Relaxed structures: YAl3O6

One point defect at a time was put into YAl3O6: Al vacancy (site 2 of 3); Y vacancy. The perfect cell has 40 atoms. Its lattice was held, and the atoms relaxed.

A neutral Al vacancy (site 2 of 3) in YAl3O6 (R3), 40-atom cell, spin-polarized, relaxed in PBEsol (GPAW):
{"group": "R3", "cell": {"a": 10.07, "c": 13.213}, "sites": [["Al", "3a", 0, 0, 0.3517], ["Al", "3a", 0, 0, 0.8486], ["Al", "9b", 0.0007, 0.4991, 0.3539], ["Al", "9b", 0.165, 0.8316, 0.1771], ["Al", "9b", 0.1653, 0.336, 0.4829], ["O", "9b", 0.0022, 0.3211, 0.0934], ["O", "9b", 0.0066, 0.8473, 0.7577], ["O", "9b", 0.007, 0.2129, 0.586], ["O", "9b", 0.01, 0.7962, 0.0866], ["O", "9b", 0.0153, 0.719, 0.5829], ["O", "9b", 0.0559, 0.1661, 0.261], ["O", "9b", 0.163, 0.1533, 0.4276], ["O", "9b", 0.1763, 0.0401, 0.9194], ["Y", "3a", 0, 0, 0.6187], ["Y", "9b", 0.1691, 0.8253, 0.9485]]}

A neutral Y vacancy in YAl3O6 (R3), 40-atom cell, spin-polarized, relaxed in PBEsol (GPAW):
{"group": "R3", "cell": {"a": 10.07, "c": 13.213}, "sites": [["Al", "3a", 0, 0, 0.1476], ["Al", "3a", 0, 0, 0.3556], ["Al", "3a", 0, 0, 0.8343], ["Al", "9b", 0.0064, 0.5088, 0.1482], ["Al", "9b", 0.0122, 0.5077, 0.3559], ["Al", "9b", 0.167, 0.336, 0.1784], ["O", "9b", 0.002, 0.3285, 0.0902], ["O", "9b", 0.0037, 0.8235, 0.0912], ["O", "9b", 0.0056, 0.7149, 0.5867], ["O", "9b", 0.0128, 0.8394, 0.7702], ["O", "9b", 0.0145, 0.2203, 0.5831], ["O", "9b", 0.0322, 0.1563, 0.2497], ["O", "9b", 0.1743, 0.1587, 0.4202], ["O", "9b", 0.1784, 0.0508, 0.9236], ["Y", "9b", 0.0051, 0.5058, 0.617]]}
